Monoclinic Rh3PdPt2O6 from first principles

Rh3PdPt2O6 was derived from RhPdO2 (R-3m) by replacing 66.7% of the Pd by Pt in an ordered pattern.

Our DFT code relaxed the cell in r2SCAN, with our DFT code's soft PAW datasets, plane waves to 500 eV, Gaussian smearing of 0.1 eV. A copy was also relaxed with PBEsol (our DFT code) and the machine-learned potential MACE-MPA-0.

Computing times, on virtual CPUs of a shared AMD EPYC server
Method | k-points | One run
r2SCAN (our DFT code) | 7×7×5 | 91 s on 1 CPU
PBEsol (our DFT code) | 7×7×5 | 52 s on 1 CPU
mBEEF (VASP) | 7×7×5 | not given
MACE-MPA-0 | n/a | under 1 s on 1 CPU
PBEsol+DMFT (w2dynamics) | 8×8×6 | not given
One run is the wall time to compute the 12-atom cell from scratch, at fixed geometry with those k-points, plus any analysis of its bands, orbitals and charges, which differs between methods. DMFT's k-points and times are for primitive cells, which can have fewer atoms, and one run covers its bands and all the iterations of its loop.

The density of states is a broadened average over interpolated bands, and can be 20% or more from the value at the Fermi level itself.

data_Rh3PdPt2O6
_symmetry_space_group_name_H-M 'C2/m'
_symmetry_Int_Tables_number 12
_cell_length_a 5.218
_cell_length_b 9.038
_cell_length_c 6.313
_cell_angle_alpha 90
_cell_angle_beta 106
_cell_angle_gamma 90
loop_
_atom_site_label
_atom_site_fract_x
_atom_site_fract_y
_atom_site_fract_z
O1 0.1094 0.1667 0.3281
O2 0.61 0 0.3303
Rh1 0 0 0.5
Rh2 0 0.3334 0.5
Pt1 0 0.1666 0
Pd1 0 0.5 0

At 0 K, r2SCAN finds no imaginary vibration at the zone centre.

Property | r2SCAN | PBEsol | MACE-MPA-0
Formation energy (eV/atom) | −0.722 | −0.584 | −0.600
Volume per atom (Å³) | 11.93 | 11.70 | 12.45
Bulk modulus (GPa) | n/a | 221 | 147
Density of states within 0.4 eV of E_F (states/eV per atom) | 0.16 | 0.25 | n/a
Shear modulus (GPa) | n/a | 62 | 38
Debye temperature from elasticity (K) | n/a | 357 | 284

It has no band gap in r2SCAN. Dynamical mean-field theory (PBEsol+DMFT in w2dynamics; U = 5.2 eV and J = 0.7 eV on Pd d; U = 4.5 eV and J = 0.67 eV on Rh d; a static U of 8 eV on O p) describes the paramagnet at 600 K. Such results depend on U and J, and some true Mott insulators stay metals. The paramagnet is a Fermi liquid. It has a mass enhancement of 1.1 and no large unscreened d moment.